Relaxed structures: Sc3AgIn2

One point defect at a time was put into Sc3AgIn2: Sc vacancy (12-fold site); Ag vacancy; N interstitial. The perfect cell has 24 atoms. Its lattice was held, and the atoms relaxed.

A neutral Sc vacancy (12-fold site) in Sc3AgIn2 (P4/mmm), 24-atom cell, relaxed in r2SCAN:
{"group": "I4/mmm", "cell": {"a": 6.804, "c": 22.39}, "sites": [["Ag", "8f", 0.25, 0.25, 0.25], ["In", "16m", 0.2418, 0.2418, 0.0848], ["Sc", "2b", 0, 0, 0.5], ["Sc", "4c", 0, 0.5, 0], ["Sc", "4e", 0, 0, 0.1743], ["Sc", "4e", 0, 0, 0.328], ["Sc", "8g", 0, 0.5, 0.171]]}

A neutral Sc vacancy (12-fold site) in Sc3AgIn2 (P4/mmm), 24-atom cell, relaxed in PBEsol:
{"group": "I4/mmm", "cell": {"a": 6.716, "c": 22.27}, "sites": [["Ag", "8f", 0.25, 0.25, 0.25], ["In", "16m", 0.2409, 0.2409, 0.0843], ["Sc", "2b", 0, 0, 0.5], ["Sc", "4c", 0, 0.5, 0], ["Sc", "4e", 0, 0, 0.1743], ["Sc", "4e", 0, 0, 0.3287], ["Sc", "8g", 0, 0.5, 0.171]]}

A neutral Ag vacancy in Sc3AgIn2 (P4/mmm), 24-atom cell, relaxed in r2SCAN:
{"group": "I4/mmm", "cell": {"a": 6.804, "c": 22.39}, "sites": [["Ag", "2a", 0, 0, 0], ["Ag", "4c", 0, 0.5, 0], ["In", "4e", 0, 0, 0.1607], ["In", "4e", 0, 0, 0.339], ["In", "8g", 0, 0.5, 0.1612], ["Sc", "8f", 0.25, 0.25, 0.25], ["Sc", "16m", 0.2444, 0.2444, 0.4264]]}

A neutral Ag vacancy in Sc3AgIn2 (P4/mmm), 24-atom cell, relaxed in PBEsol:
{"group": "I4/mmm", "cell": {"a": 6.716, "c": 22.27}, "sites": [["Ag", "2a", 0, 0, 0], ["Ag", "4c", 0, 0.5, 0], ["In", "4e", 0, 0, 0.1607], ["In", "4e", 0, 0, 0.3387], ["In", "8g", 0, 0.5, 0.1614], ["Sc", "8f", 0.25, 0.25, 0.25], ["Sc", "16m", 0.2441, 0.2441, 0.4261]]}

A neutral N interstitial in Sc3AgIn2 (P4/mmm), 24-atom cell, relaxed in r2SCAN:
{"group": "I4/mmm", "cell": {"a": 6.804, "c": 22.39}, "sites": [["Ag", "4d", 0, 0.5, 0.25], ["Ag", "4e", 0, 0, 0.2582], ["In", "4e", 0, 0, 0.0804], ["In", "4e", 0, 0, 0.3973], ["In", "8g", 0, 0.5, 0.0882], ["N", "2b", 0, 0, 0.5], ["Sc", "8h", 0.2281, 0.2281, 0.5], ["Sc", "16m", 0.2392, 0.2392, 0.1734]]}

A neutral N interstitial in Sc3AgIn2 (P4/mmm), 24-atom cell, relaxed in PBEsol:
{"group": "I4/mmm", "cell": {"a": 6.716, "c": 22.27}, "sites": [["Ag", "4d", 0, 0.5, 0.25], ["Ag", "4e", 0, 0, 0.2584], ["In", "4e", 0, 0, 0.0805], ["In", "4e", 0, 0, 0.3974], ["In", "8g", 0, 0.5, 0.0881], ["N", "2b", 0, 0, 0.5], ["Sc", "8h", 0.2289, 0.2289, 0.5], ["Sc", "16m", 0.2389, 0.2389, 0.1734]]}
